Relaxed structures from a DFT study of Li on Si's site in SiC (F-43m)

They can include metastable forms and reference structures, such as a clean host or a free molecule. Learned potentials proposed many of the starting structures, and made any amorphous part.

A periodic cell (C36LiSi35, charge -3), relaxed in r2SCAN:
72
Lattice="0 -4.3567 8.7134 8.7134 0 4.3567 -4.3567 8.7134 0" pbc="T T T"
C -1.085 3.266 1.091
C 1.177 1.171 1.173
Si 2.162 0.026 2.157
Si 0.035 2.159 2.154
Si -2.176 4.356 2.168
Si 2.188 4.364 2.188
Si -0.001 6.546 2.179
C 1.095 -1.09 3.266
C -1.081 1.098 3.257
C 3.289 1.083 3.288
C 1.09 3.289 3.279
C -1.09 5.447 3.265
C 3.259 5.455 3.274
C 1.09 7.624 3.269
Si 0.001 0.006 4.337
Si 2.184 2.184 4.349
Si 6.559 2.164 4.326
Si 4.375 0.004 4.364
Si -2.17 2.17 4.354
Si 0.002 4.356 4.359
Si 4.352 4.378 4.356
Si -2.188 6.533 4.357
Si 2.196 6.56 4.39
C 3.27 -1.092 5.445
C 1.096 1.089 5.441
C -1.08 3.269 5.427
C -3.268 5.443 5.446
C 1.067 5.433 5.445
C 5.457 1.092 5.452
C 3.268 3.272 5.452
C 5.447 5.446 5.452
C 3.187 7.539 5.532
Si 2.176 -0.009 6.537
Si 6.563 -0.028 6.516
Si -0.009 2.174 6.53
Si 4.367 2.175 6.532
Si 2.174 4.365 6.54
Si -0.003 6.527 6.544
Si 4.33 6.555 6.518
Si -0.029 -2.197 6.552
Si -2.204 4.324 6.554
C -3.185 3.179 7.542
C 1.098 -1.098 7.622
C 5.428 -1.084 7.63
C -1.069 1.068 7.631
C 3.264 1.092 7.622
C 1.083 3.262 7.624
C 5.448 3.266 7.626
C -1.101 5.44 7.619
C 3.273 5.425 7.645
Li -0.003 -4.346 8.712
Si 2.163 -2.202 8.741
Si 6.53 -2.176 8.712
Si 0.008 -0.016 8.71
Si 4.36 -0.002 8.714
Si -2.2 2.196 8.688
Si 2.181 2.183 8.722
Si 4.353 4.349 8.73
Si -0.02 4.359 8.709
C 5.423 -3.276 9.783
C 3.276 -1.065 9.8
C 7.632 -1.071 9.779
C 1.089 1.088 9.805
C 5.441 1.078 9.781
C -1.091 3.262 9.802
C 3.266 3.258 9.812
Si 4.357 -2.171 10.891
Si 6.535 0.003 10.885
Si 4.386 2.194 10.918
Si 2.196 4.386 10.913
C 7.539 -3.181 11.894
C 5.429 -1.065 11.989

A periodic cell (C36LiSi35, charge -1, atomic moments summing to 1.1 μB), relaxed in r2SCAN:
72
Lattice="0 -4.3567 8.7134 8.7134 0 4.3567 -4.3567 8.7134 0" pbc="T T T"
C -1.094 3.269 1.088
C 1.224 1.221 1.224
Si 2.185 -0.02 2.199
Si -0.022 2.19 2.189
Si -2.181 4.357 2.178
Si 2.179 4.359 2.184
Si 0.017 6.539 2.189
C 1.084 -1.093 3.275
C -1.095 1.096 3.265
C 3.278 1.088 3.285
C 1.09 3.281 3.279
C -1.089 5.45 3.266
C 3.259 5.444 3.273
C 1.099 7.627 3.276
Si -0.006 0.01 4.347
Si 6.557 2.161 4.326
Si 4.375 -0.002 4.366
Li 8.678 0.001 4.356
Si 2.18 2.183 4.359
Si 0.003 4.368 4.359
Si 4.356 4.362 4.353
Si -2.184 6.537 4.357
Si 2.206 6.557 4.39
C 3.266 -1.09 5.446
C 1.086 1.097 5.443
C 5.458 1.086 5.445
C -1.084 3.267 5.429
C 3.269 3.27 5.447
C 1.082 5.439 5.447
C -3.272 5.45 5.44
C 5.439 5.44 5.457
C 3.213 7.538 5.535
Si -0.032 -2.182 6.534
Si 4.36 -2.176 6.534
Si 2.174 0.002 6.528
Si 6.561 -0.028 6.516
Si -0.008 2.179 6.535
Si 4.369 2.176 6.528
Si -2.178 4.374 6.515
Si 2.18 4.361 6.542
Si 4.326 6.541 6.534
C -3.136 3.131 7.493
C 1.09 -1.087 7.61
C 5.43 -1.09 7.63
C -1.08 1.073 7.626
C 3.264 1.094 7.616
C 1.078 3.268 7.623
C 5.446 3.266 7.626
C -1.098 5.444 7.616
C 3.269 5.423 7.65
Si 2.182 -2.166 8.694
Si 6.529 -2.18 8.714
Si 0.007 -0.012 8.717
Si 4.353 -0.003 8.7
Si -2.174 2.16 8.739
Si 2.175 2.182 8.711
Si 6.531 2.178 8.711
Si 4.351 4.349 8.723
Si -0.013 4.358 8.714
C 5.423 -3.273 9.789
C 3.272 -1.072 9.802
C 7.624 -1.066 9.778
C 1.092 1.088 9.802
C 5.441 1.081 9.791
C -1.09 3.259 9.812
C 3.26 3.261 9.806
Si 4.355 -2.178 10.89
Si 6.531 -0.003 10.887
Si 4.33 2.163 10.881
Si 2.195 4.383 10.908
C 7.562 -3.179 11.887
C 5.432 -1.079 11.979

A periodic cell (C36LiSi35, charge +1, atomic moments summing to 1.1 μB), relaxed in r2SCAN:
72
Lattice="0 -4.3567 8.7134 8.7134 0 4.3567 -4.3567 8.7134 0" pbc="T T T"
C -1.094 3.273 1.096
C 1.216 1.213 1.211
Si 2.2 -0.024 2.195
Si -0.025 2.192 2.193
Si -2.181 4.359 2.191
Si 0.003 6.526 2.176
C 1.096 -1.089 3.275
C -1.098 1.101 3.272
C 3.282 1.09 3.278
C 1.097 3.274 3.274
C -1.086 5.447 3.269
C 3.258 5.441 3.264
C 1.087 7.621 3.263
Si 0.001 4.358 4.349
Si 2.161 6.519 4.331
Li 4.317 8.66 4.324
Si 0.004 0.014 4.351
Si 4.369 0 4.363
Si -2.184 2.188 4.365
Si 2.183 2.179 4.357
Si 6.512 2.207 4.376
Si 4.348 4.367 4.363
Si -2.165 6.54 4.361
C 3.277 -1.086 5.446
C 1.092 1.093 5.442
C -1.074 3.266 5.434
C 3.264 3.272 5.446
C 1.09 5.44 5.448
C -3.26 5.451 5.445
C 5.444 1.098 5.454
C 5.447 5.445 5.453
C 3.133 7.491 5.595
Si 0.02 -2.152 6.512
Si 4.367 -2.17 6.531
Si 2.186 0.008 6.526
Si 0.002 2.176 6.534
Si 4.35 2.19 6.541
Si -2.152 4.376 6.512
Si 2.182 4.357 6.54
Si 6.511 0.025 6.562
Si 4.378 6.515 6.568
C -3.121 3.131 7.49
C 1.101 -1.087 7.616
C 5.435 -1.088 7.638
C -1.072 1.071 7.624
C 3.266 1.092 7.623
C 1.086 3.267 7.62
C 5.443 3.269 7.631
C 3.268 5.43 7.645
C -1.08 5.451 7.613
Si 2.198 -2.166 8.684
Si 6.537 -2.175 8.714
Si 0.01 -0.012 8.716
Si 4.348 0.004 8.711
Si -2.152 2.153 8.735
Si 2.17 2.175 8.706
Si -0.004 4.353 8.704
Si 4.36 4.35 8.73
C 5.434 -3.262 9.79
C 3.277 -1.082 9.806
C 7.621 -1.07 9.786
C 1.09 1.083 9.801
C 5.446 1.084 9.802
C -1.082 3.262 9.803
C 3.259 3.258 9.803
Si 4.358 -2.177 10.893
Si 2.175 -0.007 10.886
Si 6.536 0.003 10.895
Si 4.328 2.159 10.875
Si 2.158 4.338 10.872
C 7.49 -3.122 11.847
C 5.428 -1.071 11.978

A periodic cell (C36LiSi35, charge -2, atomic moments summing to 0.5 μB), relaxed in r2SCAN:
72
Lattice="0 -4.3567 8.7134 8.7134 0 4.3567 -4.3567 8.7134 0" pbc="T T T"
C -1.093 3.269 1.087
C 1.227 1.219 1.223
Si 2.189 -0.022 2.188
Si -0.019 2.184 2.179
Si -2.184 4.36 2.168
Si 2.186 4.367 2.186
Si 0.008 6.54 2.183
C 1.093 -1.096 3.271
C -1.092 1.097 3.261
C 3.281 1.085 3.279
C 1.092 3.279 3.271
C -1.089 5.444 3.266
C 3.261 5.454 3.276
C 1.093 7.626 3.271
Si -0.001 0.007 4.34
Si 6.553 2.162 4.319
Si 4.375 -0.002 4.363
Si 2.182 2.18 4.352
Si 0 4.354 4.359
Si 4.35 4.37 4.354
Si -2.184 6.527 4.363
Si 2.201 6.563 4.388
C 3.269 -1.092 5.445
C 1.09 1.092 5.44
C 5.449 1.091 5.446
C -1.081 3.267 5.427
C 3.263 3.268 5.449
C -3.268 5.441 5.445
C 1.078 5.434 5.44
C 5.442 5.444 5.449
C 3.194 7.546 5.547
Si -0.034 -2.197 6.544
Si 2.177 -0.001 6.531
Si 6.549 -0.023 6.52
Si -0.008 2.176 6.534
Si 4.366 2.178 6.529
Si -2.199 4.328 6.548
Si 2.179 4.365 6.541
Si 0.004 6.532 6.536
Si 4.331 6.546 6.524
C -3.174 3.185 7.549
C 1.096 -1.093 7.614
C 5.423 -1.082 7.631
C -1.072 1.067 7.629
C 3.263 1.094 7.621
C 1.085 3.266 7.624
C 5.447 3.268 7.624
C -1.09 5.438 7.612
C 3.274 5.425 7.647
Si 2.188 -2.178 8.688
Si 6.531 -2.174 8.709
Si 0.007 -0.012 8.709
Si 4.356 0.002 8.713
Si -2.197 2.188 8.691
Si 2.183 2.186 8.724
Si 6.532 2.174 8.714
Si 4.354 4.349 8.73
Si -0.008 4.36 8.714
C 5.429 -3.27 9.785
C 3.268 -1.075 9.802
C 7.631 -1.067 9.775
C 1.091 1.087 9.804
C 5.435 1.082 9.79
C -1.086 3.258 9.802
C 3.268 3.262 9.814
Si 4.36 -2.174 10.887
Si 6.533 0.001 10.884
Si 4.38 2.197 10.919
Si 2.202 4.392 10.916
C 7.55 -3.175 11.901
C 5.425 -1.068 11.983
Li 4.315 4.294 13.032

A periodic cell (C36LiSi35, atomic moments summing to 1.7 μB), relaxed in r2SCAN:
72
Lattice="0 -4.3567 8.7134 8.7134 0 4.3567 -4.3567 8.7134 0" pbc="T T T"
Li 0.003 0.013 0.005
C -1.089 3.269 1.092
C 1.207 1.2 1.203
Si 2.19 -0.007 2.184
Si -0.004 2.18 2.183
Si -2.178 4.354 2.183
Si 2.179 4.357 2.179
Si 0 6.532 2.177
C 1.096 -1.089 3.271
C -1.092 1.097 3.267
C 3.284 1.09 3.282
C 1.096 3.281 3.279
C -1.089 5.446 3.266
C 3.262 5.445 3.268
C 1.087 7.621 3.264
Si 0.003 0.008 4.348
Si 2.174 6.533 4.347
Si 4.366 -0.001 4.363
Si 2.183 2.18 4.357
Si 6.53 2.184 4.366
Si -0.001 4.357 4.352
Si 4.352 4.366 4.362
Si -2.173 6.536 4.357
C 3.273 -1.09 5.445
C 1.093 1.089 5.442
C -1.079 3.263 5.429
C 3.266 3.272 5.449
C -3.264 5.447 5.441
C 1.084 5.441 5.446
C 5.443 1.093 5.452
C 5.45 5.442 5.453
C 3.159 7.515 5.56
Si 0.009 -2.172 6.527
Si 4.359 -2.177 6.533
Si 2.182 0 6.531
Si 6.529 0.009 6.542
Si -0.002 2.176 6.53
Si 4.354 2.182 6.538
Si -2.176 4.361 6.527
Si 2.179 4.36 6.537
Si 4.37 6.53 6.545
C -3.157 3.156 7.515
C 1.098 -1.091 7.619
C 5.43 -1.09 7.634
C -1.077 1.074 7.623
C 3.263 1.091 7.622
C 1.084 3.265 7.619
C 5.444 3.266 7.627
C -1.088 5.446 7.615
C 3.267 5.434 7.639
Si 2.187 -2.179 8.704
Si 6.533 -2.177 8.713
Si 0.009 -0.009 8.715
Si 4.35 0.003 8.711
Si -2.173 2.171 8.724
Si 2.174 2.177 8.71
Si 6.532 2.18 8.715
Si 4.359 4.35 8.724
Si -0.008 4.353 8.704
C 5.43 -3.269 9.788
C 3.278 -1.074 9.807
C 7.622 -1.074 9.787
C 1.089 1.086 9.803
C 5.443 1.085 9.797
C -1.085 3.263 9.802
C 3.26 3.26 9.801
Si 4.359 -2.176 10.893
Si 6.534 0.002 10.892
Si 4.343 2.173 10.89
Si 2.171 4.349 10.885
C 7.51 -3.156 11.866
C 5.434 -1.073 11.983

A periodic cell (C72LiSi71, charge -3), relaxed in r2SCAN:
144
Lattice="-8.7134 -6.535 6.535 -8.7134 -6.535 -6.535 8.7134 -6.535 6.535" pbc="T T T"
Li -8.713 -6.534 -6.534
Si -6.558 -6.503 -4.379
C -7.624 -7.624 -3.269
C -5.426 -5.449 -3.246
Si -10.893 -8.717 -2.184
Si -6.542 -8.704 -2.188
Si -8.713 -6.535 -2.194
Si -4.353 -6.53 -2.172
C -5.441 -11.98 -1.089
C -11.982 -9.803 -1.088
C -7.62 -9.806 -1.086
C -3.286 -9.781 -1.084
C -9.798 -7.627 -1.09
C -5.454 -7.618 -1.086
C -3.259 -5.448 -1.082
Si -10.898 -10.892 0.002
Si -6.527 -10.892 0
Si -2.155 -10.914 -0.032
Si -8.713 -8.715 0.001
Si -4.36 -8.707 -0.004
Si 0.001 -8.729 0.001
Si -6.544 -6.535 0.001
Si -2.169 -6.535 0.001
Si -4.359 -4.362 0.005
Si 0 -4.34 0.001
Si -2.155 -2.155 0.034
C -11.985 -11.98 1.091
C -7.621 -11.987 1.084
C -3.264 -11.981 1.09
C -9.805 -9.806 1.088
C -5.443 -9.803 1.09
C -1.088 -9.805 1.09
C -7.627 -7.628 1.091
C -3.259 -7.622 1.084
C 1.086 -7.625 1.093
C -5.454 -5.452 1.088
C -1.085 -5.444 1.094
C -3.286 -3.288 1.086
C 1.089 -3.265 1.09
C 1.178 -11.892 1.179
C -1.177 -1.178 1.179
Si -10.898 -13.069 2.178
Si -6.527 -13.071 2.179
Si -2.154 -13.102 2.156
Si -13.077 -10.887 2.184
Si -8.71 -10.897 2.174
Si -4.345 -10.899 2.172
Si 0.032 -10.915 2.155
Si -10.884 -8.705 2.19
Si -6.533 -8.717 2.186
Si -2.17 -8.724 2.17
Si 2.18 -8.72 2.182
Si -8.713 -6.535 2.196
Si -4.353 -6.54 2.174
Si 0 -6.535 2.181
Si -2.18 -4.349 2.183
Si 2.171 -4.346 2.171
Si -0.031 -2.155 2.156
C -7.631 -9.823 3.248
C -5.426 -7.62 3.247
C -11.982 -14.159 3.268
C -7.62 -14.157 3.265
C -3.286 -14.155 3.289
C -9.805 -11.983 3.265
C -5.443 -11.981 3.268
C -1.088 -11.981 3.266
C -11.976 -9.801 3.27
C -3.263 -9.804 3.266
C 1.082 -9.781 3.289
C -9.802 -7.624 3.271
C -1.092 -7.622 3.271
C 3.27 -7.624 3.269
C -3.269 -5.446 3.268
C 1.093 -5.448 3.272
C -1.081 -3.288 3.289
C 3.264 -3.265 3.267
Si -2.171 -10.9 4.347
Si -10.893 -15.255 4.354
Si -6.542 -15.259 4.367
Si -8.713 -13.07 4.356
Si -4.359 -13.075 4.363
Si -10.884 -10.881 4.367
Si -6.533 -10.885 4.354
Si 2.18 -10.888 4.35
Si -8.682 -8.69 4.382
Si -4.364 -8.718 4.353
Si 0.003 -8.708 4.363
Si 4.368 -8.706 4.365
Si -6.558 -6.567 4.382
Si -2.185 -6.536 4.358
Si 2.186 -6.534 4.358
Si -4.368 -4.364 4.365
Si -0.003 -4.362 4.363
Si 4.365 -4.352 4.353
C -7.624 -16.34 5.447
C -9.798 -14.161 5.443
C -7.628 -11.979 5.444
C -3.258 -11.987 5.449
C 1.086 -11.977 5.445
C -9.802 -9.8 5.447
C -1.092 -9.799 5.448
C 3.27 -9.802 5.447
C -7.535 -7.714 5.358
C -3.272 -7.625 5.446
C 5.449 -7.625 5.447
C -5.449 -5.446 5.447
C -5.454 -14.157 5.453
C -5.426 -9.824 5.451
C 1.092 -7.618 5.453
C -1.091 -5.452 5.453
Si -4.353 -15.243 6.541
Si -6.544 -13.07 6.536
Si -2.169 -13.07 6.536
Si -4.353 -10.897 6.531
Si 0 -10.89 6.536
Si -6.558 -8.69 6.504
Si -2.185 -8.713 6.535
Si 2.186 -8.713 6.537
Si -4.375 -6.535 6.536
Si 0 -6.535 6.536
Si 4.376 -6.535 6.536
Si -6.558 -17.45 6.568
C -5.426 -16.317 7.621
C -3.258 -14.153 7.623
C -5.454 -11.983 7.619
C -1.085 -11.978 7.626
C -3.269 -9.803 7.625
C 1.093 -9.799 7.623
C -5.449 -7.625 7.625
C -1.091 -7.618 7.618
C 3.273 -7.625 7.626
Si -4.36 -13.065 8.709
Si -2.179 -10.889 8.721
Si 2.171 -10.9 8.725
Si -4.367 -8.706 8.707
Si -0.003 -8.708 8.709
Si 4.365 -8.718 8.719
C -3.287 -11.985 9.783
C 1.089 -11.982 9.806
C -1.081 -9.782 9.782
C 3.264 -9.804 9.805
Si -2.155 -13.038 10.916
Si -0.031 -10.915 10.916
C -1.177 -11.892 11.893

A periodic cell (C72LiSi71, charge -1, atomic moments summing to 1.1 μB), relaxed in r2SCAN:
144
Lattice="-8.7134 -6.535 6.535 -8.7134 -6.535 -6.535 8.7134 -6.535 6.535" pbc="T T T"
Si -6.532 -6.554 -4.341
C -7.625 -7.634 -3.258
C -5.434 -5.447 -3.253
Si -10.892 -8.718 -2.182
Si -6.537 -8.718 -2.174
Si -8.715 -6.536 -2.183
Si -4.354 -6.54 -2.168
C -11.983 -9.804 -1.087
C -7.624 -9.81 -1.083
C -3.276 -9.791 -1.087
C -9.802 -7.627 -1.089
C -5.451 -7.625 -1.083
C -3.265 -5.449 -1.085
Si -10.894 -10.894 -0.001
Si -6.528 -10.896 0
Si -2.156 -10.909 -0.024
Si -8.713 -8.716 0
Si -4.356 -8.715 -0.001
Si 0.001 -8.72 0
Si -6.539 -6.536 0.001
Si -2.173 -6.536 0.001
Si -4.355 -4.357 0.004
Si 0 -4.352 0.001
Si -2.155 -2.161 0.027
C -11.985 -11.982 1.088
C -7.624 -11.983 1.087
C -3.256 -11.982 1.089
C -9.806 -9.805 1.087
C -5.444 -9.805 1.091
C -1.091 -9.8 1.09
C -7.628 -7.626 1.09
C -3.265 -7.623 1.088
C 1.089 -7.626 1.091
C -5.45 -5.447 1.086
C -1.086 -5.447 1.091
C -3.275 -3.281 1.089
C 1.09 -3.277 1.099
C 1.221 -11.852 1.22
C -1.147 -1.182 1.183
Si -13.069 -15.254 2.185
Si -10.895 -13.07 2.178
Si -6.529 -13.07 2.175
Si -2.155 -13.095 2.162
Si -13.072 -10.891 2.18
Si -8.717 -10.898 2.173
Si -4.345 -10.898 2.173
Si -0.015 -10.883 2.189
Si -10.892 -8.71 2.18
Si -6.534 -8.714 2.176
Si -2.178 -8.716 2.175
Si 2.18 -8.712 2.182
Si -8.714 -6.534 2.185
Si -4.353 -6.531 2.171
Si 0.001 -6.537 2.18
Si -2.177 -4.355 2.182
Si 2.177 -4.361 2.183
Si -0.022 -2.178 2.178
C -9.798 -16.314 3.246
C -11.982 -14.157 3.268
C -7.624 -14.152 3.262
C -3.276 -14.158 3.28
C -9.807 -11.982 3.266
C -5.444 -11.979 3.266
C -1.092 -11.981 3.272
C -11.98 -9.803 3.267
C -7.625 -9.815 3.253
C -3.267 -9.802 3.269
C 1.091 -9.79 3.282
C -9.805 -7.625 3.266
C -5.435 -7.624 3.255
C -1.091 -7.625 3.271
C 3.272 -7.627 3.27
C 1.091 -5.455 3.274
C -3.268 -5.448 3.269
C -1.085 -3.292 3.291
C 3.265 -3.271 3.27
Si -8.729 -8.723 4.349
Si -6.533 -6.518 4.344
Si -10.891 -15.251 4.355
Si -6.537 -15.244 4.352
Si -8.714 -13.069 4.355
Si -4.356 -13.072 4.355
Si -10.893 -10.89 4.362
Si -6.535 -10.893 4.354
Si -2.179 -10.896 4.356
Si 2.18 -10.892 4.361
Si -4.359 -8.714 4.357
Si -0.003 -8.71 4.364
Si 4.369 -8.708 4.365
Si -2.181 -6.536 4.358
Si 2.186 -6.537 4.361
Si -4.357 -4.354 4.353
Si -0.001 -4.367 4.364
Si 4.363 -4.357 4.357
C -7.492 -7.754 5.318
C -7.622 -16.329 5.437
C -9.799 -14.16 5.446
C -5.45 -14.154 5.446
C -7.626 -11.98 5.445
C -3.266 -11.984 5.449
C 1.086 -11.982 5.446
C -9.805 -9.807 5.447
C -5.435 -9.816 5.447
C -1.093 -9.802 5.449
C 3.271 -9.803 5.446
C -3.272 -7.623 5.448
C 1.091 -7.624 5.449
C 5.458 -7.624 5.449
C -5.445 -5.442 5.442
C 3.274 -5.448 5.448
C -1.09 -5.454 5.453
Si -6.532 -17.413 6.518
Si -4.354 -15.24 6.531
Si -6.539 -13.07 6.535
Si -2.173 -13.07 6.535
Si -4.353 -10.9 6.54
Si 0 -10.891 6.536
Si -2.181 -8.713 6.537
Si 2.186 -8.712 6.536
Si -4.365 -6.535 6.536
Si 0.002 -6.537 6.535
Si 4.374 -6.536 6.536
Li 8.655 -6.536 6.536
Si -6.532 -8.728 6.554
C -5.434 -16.324 7.624
C -3.265 -14.157 7.622
C -5.449 -11.986 7.624
C -1.087 -11.98 7.625
C -3.269 -9.802 7.623
C 1.09 -9.797 7.62
C -5.444 -7.63 7.631
C -1.09 -7.618 7.619
C 3.273 -7.623 7.624
Si -4.356 -13.068 8.715
Si -2.177 -10.888 8.717
Si 2.177 -10.889 8.711
Si -0.001 -8.706 8.706
Si 4.364 -8.714 8.714
C -3.276 -11.982 9.791
C 1.089 -11.972 9.795
C 3.266 -9.801 9.801
Si -2.156 -13.045 10.91
Si -0.022 -10.892 10.894
C -1.148 -11.888 11.889

A periodic cell (C72LiSi71, charge -2, atomic moments summing to 0.5 μB), relaxed in r2SCAN:
144
Lattice="-8.7134 -6.535 6.535 -8.7134 -6.535 -6.535 8.7134 -6.535 6.535" pbc="T T T"
C -9.879 -7.701 -5.345
Si -6.532 -6.554 -4.352
C -7.626 -7.63 -3.264
C -5.436 -5.444 -3.255
Si -10.893 -8.716 -2.185
Si -6.539 -8.712 -2.18
Si -8.715 -6.535 -2.187
Si -4.352 -6.535 -2.172
C -11.983 -9.803 -1.088
C -7.622 -9.807 -1.086
C -3.288 -9.78 -1.086
C -9.8 -7.627 -1.09
C -5.454 -7.617 -1.087
C -3.262 -5.445 -1.087
Si -4.341 -13.069 0
Si -10.895 -10.891 0.002
Si -6.529 -10.893 0
Si -2.166 -10.907 -0.03
Si -8.712 -8.715 0.001
Si -4.362 -8.708 -0.003
Si -0.001 -8.721 -0.001
Si -6.543 -6.534 0.002
Si -2.171 -6.534 -0.001
Si -4.358 -4.359 0.004
Si 0.001 -4.342 0.001
Si -2.152 -2.153 0.033
C -11.984 -11.98 1.089
C -7.622 -11.986 1.083
C -3.265 -11.979 1.09
C -9.804 -9.804 1.089
C -5.445 -9.802 1.089
C -1.096 -9.798 1.088
C -7.627 -7.626 1.09
C -3.261 -7.62 1.082
C 1.085 -7.624 1.092
C -5.452 -5.448 1.086
C -1.087 -5.444 1.091
C -3.281 -3.282 1.087
C 1.09 -3.267 1.09
C 1.22 -11.847 1.223
Si -4.35 -15.25 2.182
Si -10.895 -13.068 2.179
Si -6.529 -13.069 2.177
Si -2.165 -13.099 2.162
Si -13.07 -10.888 2.182
Si -8.709 -10.895 2.175
Si -4.349 -10.897 2.172
Si -0.02 -10.886 2.183
Si -10.882 -8.704 2.19
Si -6.533 -8.716 2.184
Si -2.18 -8.715 2.173
Si 2.178 -8.711 2.18
Si -8.713 -6.535 2.193
Si -4.354 -6.537 2.172
Si -0.002 -6.532 2.181
Si -2.178 -4.35 2.181
Si 2.172 -4.349 2.172
Si -0.029 -2.166 2.162
C -5.426 -7.62 3.246
C -11.983 -14.158 3.267
C -7.622 -14.155 3.263
C -3.287 -14.155 3.289
C -9.804 -11.981 3.266
C -5.444 -11.981 3.267
C -1.095 -11.981 3.271
C -11.977 -9.8 3.27
C -7.629 -9.818 3.252
C -3.265 -9.803 3.266
C 1.085 -9.788 3.281
C -9.799 -7.621 3.274
C -1.094 -7.621 3.27
C 3.269 -7.625 3.268
C -3.268 -5.446 3.266
C 1.091 -5.448 3.271
C -1.083 -3.289 3.29
C 3.264 -3.266 3.267
Si -10.893 -15.254 4.353
Si -6.539 -15.25 4.357
Si -8.712 -13.068 4.355
Si -4.361 -13.073 4.362
Si -10.882 -10.88 4.365
Si -6.533 -10.886 4.354
Si -2.18 -10.896 4.354
Si 2.177 -10.889 4.357
Si -8.68 -8.689 4.382
Si -4.365 -8.717 4.352
Si -0.004 -8.706 4.364
Si 4.37 -8.704 4.365
Si -6.553 -6.566 4.37
Si -2.185 -6.534 4.358
Si 2.184 -6.533 4.357
Si -4.361 -4.36 4.356
Si -0.003 -4.363 4.363
Si 4.363 -4.353 4.354
C -9.879 -18.415 5.368
C -7.626 -16.333 5.439
C -9.799 -14.16 5.442
C -7.627 -11.979 5.444
C -3.261 -11.988 5.45
C 1.085 -11.977 5.445
C -9.8 -9.796 5.449
C -5.426 -9.824 5.45
C -1.094 -9.799 5.448
C 3.27 -9.801 5.444
C -7.526 -7.702 5.368
C -3.273 -7.624 5.445
C 1.091 -7.621 5.448
C 5.453 -7.621 5.448
C -5.445 -5.446 5.44
C 3.271 -5.446 5.445
C -5.454 -14.157 5.452
C -1.091 -5.451 5.452
Si -6.532 -17.421 6.516
Si -4.352 -15.241 6.535
Si -6.542 -13.067 6.536
Si -2.171 -13.071 6.536
Si -4.353 -10.898 6.532
Si -0.002 -10.889 6.537
Si -6.553 -8.701 6.504
Si -2.185 -8.711 6.535
Si 2.184 -8.712 6.536
Li -8.765 -6.593 6.481
Si -4.368 -6.535 6.535
Si 0 -6.534 6.535
C -5.435 -16.324 7.625
C -3.262 -14.157 7.625
C -5.451 -11.983 7.621
C -1.087 -11.979 7.626
C -3.268 -9.803 7.624
C 1.091 -9.799 7.621
C -5.444 -7.63 7.623
C -1.092 -7.617 7.618
C 3.271 -7.624 7.624
Si -4.358 -13.065 8.711
Si -2.178 -10.889 8.719
Si 2.172 -10.898 8.721
Si -4.361 -8.713 8.71
Si -0.003 -8.707 8.707
C -3.281 -11.983 9.788
C 1.09 -11.98 9.803
C -1.083 -9.78 9.781
C 3.264 -9.803 9.803
Si -2.152 -13.037 10.917
Si -0.029 -10.908 10.904
